Relaxed structures: MgZrRhZn

In MgZrRhZn, every Zn atom was replaced by Cu or In. Each began in the structure of MgZrRhZn, and the atoms and the lattice relaxed within its symmetry.

MgZrRhZn (F-43m), relaxed in LDA (VASP):
{"group": "F-43m", "cell": {"a": 6.363}, "sites": [["Mg", "4a", 0, 0, 0], ["Rh", "4c", 0.25, 0.25, 0.25], ["Zn", "4d", 0.25, 0.25, 0.75], ["Zr", "4b", 0, 0, 0.5]]}

MgZrRhZn (F-43m), relaxed in r2SCAN-L (VASP):
{"group": "F-43m", "cell": {"a": 6.473}, "sites": [["Mg", "4a", 0, 0, 0], ["Rh", "4c", 0.25, 0.25, 0.25], ["Zn", "4d", 0.25, 0.25, 0.75], ["Zr", "4b", 0, 0, 0.5]]}

MgZrRhZn (F-43m), relaxed in rSCAN (VASP):
{"group": "F-43m", "cell": {"a": 6.453}, "sites": [["Mg", "4a", 0, 0, 0], ["Rh", "4c", 0.25, 0.25, 0.25], ["Zn", "4d", 0.25, 0.25, 0.75], ["Zr", "4b", 0, 0, 0.5]]}

MgZrRhCu (F-43m), relaxed in LDA (VASP):
{"group": "F-43m", "cell": {"a": 6.292}, "sites": [["Cu", "4d", 0.25, 0.25, 0.75], ["Mg", "4a", 0, 0, 0], ["Rh", "4c", 0.25, 0.25, 0.25], ["Zr", "4b", 0, 0, 0.5]]}

MgZrRhCu (F-43m), relaxed in rSCAN (VASP):
{"group": "F-43m", "cell": {"a": 6.38}, "sites": [["Cu", "4d", 0.25, 0.25, 0.75], ["Mg", "4a", 0, 0, 0], ["Rh", "4c", 0.25, 0.25, 0.25], ["Zr", "4b", 0, 0, 0.5]]}

MgZrRhIn (F-43m), relaxed in r2SCAN (our DFT code):
{"group": "F-43m", "cell": {"a": 6.679}, "sites": [["In", "4d", 0.25, 0.25, 0.75], ["Mg", "4a", 0, 0, 0], ["Rh", "4c", 0.25, 0.25, 0.25], ["Zr", "4b", 0, 0, 0.5]]}

MgZrRhIn (F-43m), relaxed in PBEsol (our DFT code):
{"group": "F-43m", "cell": {"a": 6.633}, "sites": [["In", "4d", 0.25, 0.25, 0.75], ["Mg", "4a", 0, 0, 0], ["Rh", "4c", 0.25, 0.25, 0.25], ["Zr", "4b", 0, 0, 0.5]]}

MgZrRhIn (F-43m), relaxed in LDA (VASP):
{"group": "F-43m", "cell": {"a": 6.576}, "sites": [["In", "4d", 0.25, 0.25, 0.75], ["Mg", "4a", 0, 0, 0], ["Rh", "4c", 0.25, 0.25, 0.25], ["Zr", "4b", 0, 0, 0.5]]}

MgZrRhIn (F-43m), relaxed in r2SCAN-L (VASP):
{"group": "F-43m", "cell": {"a": 6.695}, "sites": [["In", "4d", 0.25, 0.25, 0.75], ["Mg", "4a", 0, 0, 0], ["Rh", "4c", 0.25, 0.25, 0.25], ["Zr", "4b", 0, 0, 0.5]]}

MgZrRhIn (F-43m), relaxed in rSCAN (VASP):
{"group": "F-43m", "cell": {"a": 6.674}, "sites": [["In", "4d", 0.25, 0.25, 0.75], ["Mg", "4a", 0, 0, 0], ["Rh", "4c", 0.25, 0.25, 0.25], ["Zr", "4b", 0, 0, 0.5]]}
